Relaxed structures: In3Ga3As2Sb4

In In3Ga3As2Sb4, one In atom in 9 (site 1 of 3) was replaced by Al, Cd or Pb. All runs used one cell of 36 atoms, in which the atoms and the lattice relaxed.

Al substituting for In (site 1 of 3) in In3Ga3As2Sb4 (P3m1), 1 in 9, relaxed in r2SCAN:
{"group": "P31m", "cell": {"a": 7.533, "c": 21.618}, "sites": [["Al", "1a", 0, 0, 0.9942], ["As", "1a", 0, 0, 0.2157], ["As", "2b", "1/3", "2/3", 0.2133], ["As", "3c", 0, 0.3316, 0.7089], ["Ga", "1a", 0, 0, 0.3296], ["Ga", "1a", 0, 0, 0.6761], ["Ga", "2b", "1/3", "2/3", 0.3277], ["Ga", "2b", "1/3", "2/3", 0.6773], ["Ga", "3c", 0, 0.3307, 0.8237], ["In", "2b", "1/3", "2/3", 0.9937], ["In", "3c", 0, 0.331, 0.1731], ["In", "3c", 0, 0.3344, 0.5005], ["Sb", "1a", 0, 0, 0.5526], ["Sb", "1a", 0, 0, 0.8691], ["Sb", "2b", "1/3", "2/3", 0.5537], ["Sb", "2b", "1/3", "2/3", 0.8636], ["Sb", "3c", 0, 0.319, 0.0422], ["Sb", "3c", 0, 0.3344, 0.3699]]}

Al substituting for In (site 1 of 3) in In3Ga3As2Sb4 (P3m1), 1 in 9, relaxed in PBEsol:
{"group": "P31m", "cell": {"a": 7.505, "c": 21.521}, "sites": [["Al", "1a", 0, 0, 0.0064], ["As", "1a", 0, 0, 0.7847], ["As", "2b", "1/3", "2/3", 0.7873], ["As", "3c", 0, 0.6683, 0.2913], ["Ga", "1a", 0, 0, 0.3234], ["Ga", "1a", 0, 0, 0.6706], ["Ga", "2b", "1/3", "2/3", 0.322], ["Ga", "2b", "1/3", "2/3", 0.6727], ["Ga", "3c", 0, 0.6691, 0.176], ["In", "2b", "1/3", "2/3", 0.0062], ["In", "3c", 0, 0.6654, 0.5], ["In", "3c", 0, 0.669, 0.8266], ["Sb", "1a", 0, 0, 0.1313], ["Sb", "1a", 0, 0, 0.4473], ["Sb", "2b", "1/3", "2/3", 0.1363], ["Sb", "2b", "1/3", "2/3", 0.4459], ["Sb", "3c", 0, 0.6655, 0.6303], ["Sb", "3c", 0, 0.681, 0.9576]]}

Cd substituting for In (site 1 of 3) in In3Ga3As2Sb4 (P3m1), 1 in 9, spin-polarized, relaxed in r2SCAN:
{"group": "P31m", "cell": {"a": 7.516, "c": 21.837}, "sites": [["As", "1a", 0, 0, 0.2157], ["As", "2b", "1/3", "2/3", 0.2164], ["As", "3c", 0, 0.3349, 0.7077], ["Cd", "1a", 0, 0, 0.9875], ["Ga", "1a", 0, 0, 0.3283], ["Ga", "1a", 0, 0, 0.6771], ["Ga", "2b", "1/3", "2/3", 0.3291], ["Ga", "2b", "1/3", "2/3", 0.676], ["Ga", "3c", 0, 0.3327, 0.8218], ["In", "2b", "1/3", "2/3", 0.9943], ["In", "3c", 0, 0.3326, 0.4995], ["In", "3c", 0, 0.3346, 0.1747], ["Sb", "1a", 0, 0, 0.554], ["Sb", "1a", 0, 0, 0.8618], ["Sb", "2b", "1/3", "2/3", 0.5532], ["Sb", "2b", "1/3", "2/3", 0.8641], ["Sb", "3c", 0, 0.3257, 0.0457], ["Sb", "3c", 0, 0.3328, 0.3706]]}

Cd substituting for In (site 1 of 3) in In3Ga3As2Sb4 (P3m1), 1 in 9, spin-polarized, relaxed in PBEsol:
{"group": "P31m", "cell": {"a": 7.479, "c": 21.736}, "sites": [["As", "1a", 0, 0, 0.2155], ["As", "2b", "1/3", "2/3", 0.2161], ["As", "3c", 0, 0.3351, 0.7077], ["Cd", "1a", 0, 0, 0.9867], ["Ga", "1a", 0, 0, 0.3284], ["Ga", "1a", 0, 0, 0.6776], ["Ga", "2b", "1/3", "2/3", 0.3291], ["Ga", "2b", "1/3", "2/3", 0.6761], ["Ga", "3c", 0, 0.3333, 0.822], ["In", "2b", "1/3", "2/3", 0.9946], ["In", "3c", 0, 0.3324, 0.4994], ["In", "3c", 0, 0.3344, 0.1744], ["Sb", "1a", 0, 0, 0.5543], ["Sb", "1a", 0, 0, 0.8616], ["Sb", "2b", "1/3", "2/3", 0.5533], ["Sb", "2b", "1/3", "2/3", 0.8645], ["Sb", "3c", 0, 0.3235, 0.0455], ["Sb", "3c", 0, 0.3328, 0.3707]]}

Cd substituting for In (site 1 of 3) in In3Ga3As2Sb4 (P3m1), 1 in 9, spin-polarized, relaxed in HSE06:
{"group": "P31m", "cell": {"a": 7.524, "c": 21.814}, "sites": [["As", "1a", 0, 0, 0.7844], ["As", "2b", "1/3", "2/3", 0.7836], ["As", "3c", 0, 0.6651, 0.2926], ["Cd", "1a", 0, 0, 0.0125], ["Ga", "1a", 0, 0, 0.3237], ["Ga", "1a", 0, 0, 0.671], ["Ga", "2b", "1/3", "2/3", 0.3248], ["Ga", "2b", "1/3", "2/3", 0.6703], ["Ga", "3c", 0, 0.6675, 0.1782], ["In", "2b", "1/3", "2/3", 0.0061], ["In", "3c", 0, 0.6655, 0.8248], ["In", "3c", 0, 0.6674, 0.5], ["Sb", "1a", 0, 0, 0.1382], ["Sb", "1a", 0, 0, 0.4468], ["Sb", "2b", "1/3", "2/3", 0.136], ["Sb", "2b", "1/3", "2/3", 0.4476], ["Sb", "3c", 0, 0.6671, 0.6291], ["Sb", "3c", 0, 0.6737, 0.9539]]}

Pb substituting for In (site 1 of 3) in In3Ga3As2Sb4 (P3m1), 1 in 9, relaxed in r2SCAN:
{"group": "P31m", "cell": {"a": 7.596, "c": 21.751}, "sites": [["As", "1a", 0, 0, 0.2157], ["As", "2b", "1/3", "2/3", 0.2171], ["As", "3c", 0, 0.3345, 0.7058], ["Ga", "1a", 0, 0, 0.3304], ["Ga", "1a", 0, 0, 0.6749], ["Ga", "2b", "1/3", "2/3", 0.3314], ["Ga", "2b", "1/3", "2/3", 0.674], ["Ga", "3c", 0, 0.3359, 0.8197], ["In", "2b", "1/3", "2/3", 0.9907], ["In", "3c", 0, 0.3327, 0.5012], ["In", "3c", 0, 0.3347, 0.1791], ["Pb", "1a", 0, 0, 0.9941], ["Sb", "1a", 0, 0, 0.5523], ["Sb", "1a", 0, 0, 0.8579], ["Sb", "2b", "1/3", "2/3", 0.5516], ["Sb", "2b", "1/3", "2/3", 0.8613], ["Sb", "3c", 0, 0.3329, 0.3709], ["Sb", "3c", 0, 0.3462, 0.0476]]}

Pb substituting for In (site 1 of 3) in In3Ga3As2Sb4 (P3m1), 1 in 9, relaxed in PBEsol:
{"group": "P31m", "cell": {"a": 7.565, "c": 21.625}, "sites": [["As", "1a", 0, 0, 0.2154], ["As", "2b", "1/3", "2/3", 0.2168], ["As", "3c", 0, 0.3346, 0.7056], ["Ga", "1a", 0, 0, 0.3305], ["Ga", "1a", 0, 0, 0.6756], ["Ga", "2b", "1/3", "2/3", 0.3315], ["Ga", "2b", "1/3", "2/3", 0.6745], ["Ga", "3c", 0, 0.3356, 0.8201], ["In", "2b", "1/3", "2/3", 0.9906], ["In", "3c", 0, 0.3325, 0.5006], ["In", "3c", 0, 0.3347, 0.1793], ["Pb", "1a", 0, 0, 0.9946], ["Sb", "1a", 0, 0, 0.5525], ["Sb", "1a", 0, 0, 0.8583], ["Sb", "2b", "1/3", "2/3", 0.5516], ["Sb", "2b", "1/3", "2/3", 0.8611], ["Sb", "3c", 0, 0.3329, 0.3705], ["Sb", "3c", 0, 0.347, 0.0478]]}

Pb substituting for In (site 1 of 3) in In3Ga3As2Sb4 (P3m1), 1 in 9, relaxed in HSE06:
{"group": "P31m", "cell": {"a": 7.594, "c": 21.757}, "sites": [["As", "1a", 0, 0, 0.7847], ["As", "2b", "1/3", "2/3", 0.7829], ["As", "3c", 0, 0.6648, 0.2943], ["Ga", "1a", 0, 0, 0.325], ["Ga", "1a", 0, 0, 0.6699], ["Ga", "2b", "1/3", "2/3", 0.3268], ["Ga", "2b", "1/3", "2/3", 0.6685], ["Ga", "3c", 0, 0.6637, 0.1801], ["In", "2b", "1/3", "2/3", 0.0079], ["In", "3c", 0, 0.665, 0.8211], ["In", "3c", 0, 0.6678, 0.499], ["Pb", "1a", 0, 0, 0.0061], ["Sb", "1a", 0, 0, 0.1428], ["Sb", "1a", 0, 0, 0.4479], ["Sb", "2b", "1/3", "2/3", 0.1378], ["Sb", "2b", "1/3", "2/3", 0.4492], ["Sb", "3c", 0, 0.6554, 0.9521], ["Sb", "3c", 0, 0.6674, 0.6291]]}
